Relaxed structures: Fe2CoPt2Ni3

In Fe2CoPt2Ni3, one Co atom in 4 was replaced by Cu or Rh. All runs used one cell of 32 atoms, in which the atoms and the lattice relaxed.

Fe2CoPt2Ni3 (P4mm), spin-polarized, relaxed in PBEsol:
{"group": "P4mm", "cell": {"a": 3.688, "c": 7.044}, "sites": [["Co", "1a", 0, 0, 0.0158], ["Fe", "1b", 0.5, 0.5, 0.0187], ["Fe", "1b", 0.5, 0.5, 0.4812], ["Ni", "1a", 0, 0, 0.4847], ["Ni", "2c", 0, 0.5, 0.2501], ["Pt", "2c", 0, 0.5, 0.7497]]}

Cu substituting for Co in Fe2CoPt2Ni3 (P4mm), 1 in 4, spin-polarized, relaxed in PBEsol:
{"group": "I4mm", "cell": {"a": 7.402, "c": 14.03}, "sites": [["Co", "2a", 0, 0, 0.7418], ["Co", "4b", 0, 0.5, 0.2425], ["Cu", "2a", 0, 0, 0.2412], ["Fe", "8c", 0.246, 0.246, 0.7405], ["Fe", "8c", 0.2499, 0.2499, 0.0097], ["Ni", "2a", 0, 0, 0.0091], ["Ni", "2a", 0, 0, 0.5069], ["Ni", "4b", 0, 0.5, 0.0075], ["Ni", "8d", 0, 0.25, 0.6245], ["Ni", "8d", 0, 0.2523, 0.1247], ["Pt", "8d", 0, 0.2497, 0.8755], ["Pt", "8d", 0, 0.2504, 0.3754]]}

Rh substituting for Co in Fe2CoPt2Ni3 (P4mm), 1 in 4, spin-polarized, relaxed in PBEsol:
{"group": "I4mm", "cell": {"a": 7.391, "c": 14.162}, "sites": [["Co", "2a", 0, 0, 0.2422], ["Co", "4b", 0, 0.5, 0.2432], ["Fe", "8c", 0.2474, 0.2474, 0.2408], ["Fe", "8c", 0.2499, 0.2499, 0.0093], ["Ni", "2a", 0, 0, 0.0085], ["Ni", "2a", 0, 0, 0.5086], ["Ni", "4b", 0, 0.5, 0.0068], ["Ni", "8d", 0, 0.2498, 0.1248], ["Ni", "8d", 0, 0.2559, 0.623], ["Pt", "8d", 0, 0.2494, 0.3753], ["Pt", "8d", 0, 0.251, 0.8771], ["Rh", "2a", 0, 0, 0.7395]]}
